Relaxed structures: Ba2CN2BrI

In Ba2CN2BrI, every Ba atom was replaced by Ca or Sr. Each began in the structure of Ba2CN2BrI, and the atoms and the lattice relaxed within its symmetry.

Ba2CN2BrI (Cm), relaxed in optB86b-vdW (VASP):
{"group": "Cm", "cell": {"a": 10.532, "b": 4.67, "c": 8.004, "beta": 95.72}, "sites": [["Ba", "2a", 0.0001, 0, 0.9986], ["Ba", "2a", 0.3531, 0, 0.5946], ["Br", "2a", 0.044, 0, 0.4657], ["C", "2a", 0.1759, 0.5, 0.7996], ["I", "2a", 0.3086, 0, 0.1582], ["N", "2a", 0.0652, 0.5, 0.8411], ["N", "2a", 0.2866, 0.5, 0.7588]]}

Ba2CN2BrI (Cm), relaxed in LAK (VASP):
{"group": "Cm", "cell": {"a": 10.473, "b": 4.73, "c": 8.472, "beta": 95.49}, "sites": [["Ba", "2a", 0.354, 0, 0.5932], ["Ba", "2a", 0.4988, 0.5, 0.9878], ["Br", "2a", 0.0446, 0, 0.476], ["C", "2a", 0.1749, 0.5, 0.7977], ["I", "2a", 0.3114, 0, 0.166], ["N", "2a", 0.0641, 0.5, 0.8373], ["N", "2a", 0.2857, 0.5, 0.7586]]}

Ca2CN2BrI (Cm), relaxed in PBEsol (our DFT code) (doubtful: two programs disagree under PBEsol):
{"group": "Cm", "cell": {"a": 9.295, "b": 4.042, "c": 8.389, "beta": 96.59}, "sites": [["Br", "2a", 0.0529, 0, 0.4878], ["C", "2a", 0.1747, 0.5, 0.7966], ["Ca", "2a", 0.3654, 0, 0.6095], ["Ca", "2a", 0.4864, 0.5, 0.9726], ["I", "2a", 0.3048, 0, 0.1572], ["N", "2a", 0.0526, 0.5, 0.8406], ["N", "2a", 0.2967, 0.5, 0.7523]]}

Ca2CN2BrI (Cm), relaxed in optB86b-vdW (VASP) (doubtful: it relaxed to a cell whose proportions differ from the given one's by over 8%):
{"group": "Cm", "cell": {"a": 9.357, "b": 4.052, "c": 8.349, "beta": 96.64}, "sites": [["Br", "2a", 0.0534, 0, 0.4855], ["C", "2a", 0.1749, 0.5, 0.7967], ["Ca", "2a", 0.3653, 0, 0.607], ["Ca", "2a", 0.4865, 0.5, 0.9747], ["I", "2a", 0.304, 0, 0.1596], ["N", "2a", 0.0531, 0.5, 0.8408], ["N", "2a", 0.2964, 0.5, 0.7523]]}

Ca2CN2BrI (Cm), relaxed in LAK (VASP):
{"group": "Cm", "cell": {"a": 9.296, "b": 4.104, "c": 8.806, "beta": 96.37}, "sites": [["Br", "2a", 0.0515, 0, 0.4897], ["C", "2a", 0.1748, 0.5, 0.7965], ["Ca", "2a", 0.3651, 0, 0.6143], ["Ca", "2a", 0.4869, 0.5, 0.9703], ["I", "2a", 0.3056, 0, 0.1531], ["N", "2a", 0.0531, 0.5, 0.8393], ["N", "2a", 0.2964, 0.5, 0.7534]]}

Sr2CN2BrI (Cm), relaxed in optB86b-vdW (VASP):
{"group": "Cm", "cell": {"a": 9.959, "b": 4.34, "c": 8.129, "beta": 96.52}, "sites": [["Br", "2a", 0.0498, 0, 0.4763], ["C", "2a", 0.1751, 0.5, 0.7976], ["I", "2a", 0.3061, 0, 0.1655], ["N", "2a", 0.0595, 0.5, 0.8405], ["N", "2a", 0.2907, 0.5, 0.7549], ["Sr", "2a", 0.3591, 0, 0.5948], ["Sr", "2a", 0.4932, 0.5, 0.9871]]}

Sr2CN2BrI (Cm), relaxed in LAK (VASP):
{"group": "Cm", "cell": {"a": 9.901, "b": 4.391, "c": 8.499, "beta": 96.2}, "sites": [["Br", "2a", 0.05, 0, 0.4843], ["C", "2a", 0.1745, 0.5, 0.7963], ["I", "2a", 0.3082, 0, 0.1668], ["N", "2a", 0.0588, 0.5, 0.838], ["N", "2a", 0.2901, 0.5, 0.7545], ["Sr", "2a", 0.3597, 0, 0.5972], ["Sr", "2a", 0.4921, 0.5, 0.9795]]}

Sr2CN2BrI (Cm), held on the lattice of Ba2CN2BrI, relaxed in r2SCAN (our DFT code):
{"group": "Cm", "cell": {"a": 10.4, "b": 4.714, "c": 8.408, "beta": 95.42}, "sites": [["Br", "2a", 0.0474, 0, 0.5176], ["C", "2a", 0.1733, 0.5, 0.796], ["I", "2a", 0.3132, 0, 0.1503], ["N", "2a", 0.0615, 0.5, 0.8344], ["N", "2a", 0.2849, 0.5, 0.7572], ["Sr", "2a", 0.358, 0, 0.6047], ["Sr", "2a", 0.4951, 0.5, 0.9565]]}

Sr2CN2BrI (Cm), held on the lattice of Ba2CN2BrI, relaxed in PBEsol (our DFT code):
{"group": "Cm", "cell": {"a": 10.377, "b": 4.65, "c": 8.085, "beta": 95.69}, "sites": [["Br", "2a", 0.047, 0, 0.5131], ["C", "2a", 0.1737, 0.5, 0.7964], ["I", "2a", 0.3129, 0, 0.154], ["N", "2a", 0.0613, 0.5, 0.8367], ["N", "2a", 0.2859, 0.5, 0.7559], ["Sr", "2a", 0.3572, 0, 0.6004], ["Sr", "2a", 0.4956, 0.5, 0.9601]]}

Sr2CN2BrI (Cm), held on the lattice of Ba2CN2BrI, relaxed in optB86b-vdW (VASP):
{"group": "Cm", "cell": {"a": 10.532, "b": 4.669, "c": 8.005, "beta": 95.72}, "sites": [["Br", "2a", 0.0463, 0, 0.503], ["C", "2a", 0.1747, 0.5, 0.7976], ["I", "2a", 0.3103, 0, 0.1544], ["N", "2a", 0.0637, 0.5, 0.8386], ["N", "2a", 0.2856, 0.5, 0.7566], ["Sr", "2a", 0.3567, 0, 0.5993], ["Sr", "2a", 0.4961, 0.5, 0.9671]]}

Sr2CN2BrI (Cm), held on the lattice of Ba2CN2BrI, relaxed in LAK (VASP):
{"group": "Cm", "cell": {"a": 10.473, "b": 4.731, "c": 8.469, "beta": 95.49}, "sites": [["Br", "2a", 0.0472, 0, 0.513], ["C", "2a", 0.1736, 0.5, 0.7961], ["I", "2a", 0.3128, 0, 0.154], ["N", "2a", 0.0622, 0.5, 0.8344], ["N", "2a", 0.2849, 0.5, 0.7575], ["Sr", "2a", 0.3579, 0, 0.6024], ["Sr", "2a", 0.4947, 0.5, 0.9593]]}
